Computed properties of MgSnGe2O4 (Cm)

The starting structure is that of SnO (Cmc2_1), with 1/2 of the Sn replaced by Ge and 1/4 of the Sn replaced by Mg in one ordered arrangement.

Structure relaxed by rev-vdW-DF2 in the program VASP. Also run on that structure: the hybrid HSE06@PBE (GPAW) and r2SCAN+rVV10 (VASP).

Computing times, on virtual CPUs of a shared server
Method | k-points | One run
rev-vdW-DF2 (VASP) | 8×8×2 | not given
r2SCAN+rVV10 (VASP) | 8×8×2 | not given
HSE06@PBE (GPAW) | 4×4×1 | 69 s on 2 CPUs
One run is the wall time to compute the 8-atom cell from scratch, at fixed geometry with those k-points, plus any analysis of its bands, orbitals and charges, which differs between methods.

A machine-learned potential finds that this structure, once disturbed, distorts and gains at least 111 meV per atom. The HSE06@PBE k-mesh misses a band edge, which was reached by a step of 0.35 eV along the rev-vdW-DF2 bands. In rev-vdW-DF2, the conduction edge lies off the points of symmetry and was only roughly located, which at times puts the electron mass 10% or more off.

Band gap (eV): rev-vdW-DF2 gives 1.27, HSE06@PBE gives 1.92, r2SCAN+rVV10 gives 1.46
Formation energy (eV/atom): rev-vdW-DF2 gives −1.546
Volume per atom (Å³): rev-vdW-DF2 gives 13.91
Harmonic-mean electron mass (m_e): rev-vdW-DF2 gives 0.423

In rev-vdW-DF2 the gap is indirect; the valence edge is mainly O p and Ge s.

The crystal is monoclinic (Cm). Its primitive cell in JSON:
{"lattice_angstrom": [[2.3657, -2.2123, -0.2016], [2.3657, 2.2123, -0.2016], [-0.8647, 0.0, 10.7059]], "species": ["O", "O", "O", "O", "Mg", "Ge", "Ge", "Sn"], "fractional": [[0.289, 0.289, 0.0268], [0.6787, 0.6787, 0.5465], [0.8731, 0.8731, 0.1617], [0.2002, 0.2002, 0.7075], [0.6445, 0.6445, 0.7269], [0.8819, 0.8819, 0.9856], [0.0685, 0.0685, 0.5209], [0.3641, 0.3641, 0.2411]]}